LaSc3Lu4S12 (Pm)

LaSc3Lu4S12 was derived from LaLuO3 (Pnma) by replacing O by S, then replacing 75% of the La by Sc in an ordered pattern.

r2SCAN: meta-GGA DFT (VASP), gave the structure
HSE06: hybrid DFT (VASP), at the r2SCAN geometry
PBEsol: plane-wave DFT (GPAW), relaxed for itself

Computing times, on virtual CPUs of a shared Intel Xeon server
Method | k-points | One run
r2SCAN (VASP) | 3×2×3 | not given
r2SCAN (GPAW) | 3×2×3 | 96 min on 8 CPUs
PBEsol (GPAW) | 3×2×3 | 6.1 min on 8 CPUs
HSE06 (VASP) | 2×1×2 | not given
One run is the wall time to compute the 20-atom cell from scratch, at fixed geometry with those k-points, plus any analysis of its bands, orbitals and charges, which differs between methods.

The formation energy's elemental references include the S8 molecule.

Band gap (eV): r2SCAN gives 2.05, HSE06 gives 2.75, PBEsol gives 1.51
Formation energy (eV/atom): r2SCAN gives −2.209, PBEsol gives −1.968
Volume per atom (Å³): r2SCAN gives 22.19, PBEsol gives 21.27
Harmonic-mean electron mass (m_e): PBEsol gives 1.429

In r2SCAN the gap is indirect; the valence edge is mainly S p; the conduction edge is mainly Sc d.

At 0 K, the machine-learned potential PET-OMAD-S finds a vibration that is very soft or unstable. Its r2SCAN energy of mixing from LaLuS3 and ScLuS3 in the Pnma structure is +13 meV/atom.

The crystal is monoclinic, Pm (No. 6), with a = 6.457 Å, b = 9.830 Å, c = 6.994 Å, β = 90.2°. Its sites are S 1b (0.665, 1/2, 0.420), 1a (0.370, 0, 0.573), 1a (0.175, 0, 0.046), 1b (0.836, 1/2, 0.923), 2c (0.663, 0.173, 0.173), 2c (0.320, 0.342, 0.816), 2c (0.160, 0.331, 0.333), 2c (0.810, 0.171, 0.702); Sc 1b (0.481, 1/2, 0.076), 1a (0.556, 0, 0.905), 1b (0.044, 1/2, 0.596); La 1a (0.966, 0, 0.407); Lu 2c (0.004, 0.253, 0.004), 2c (0.499, 0.255, 0.500).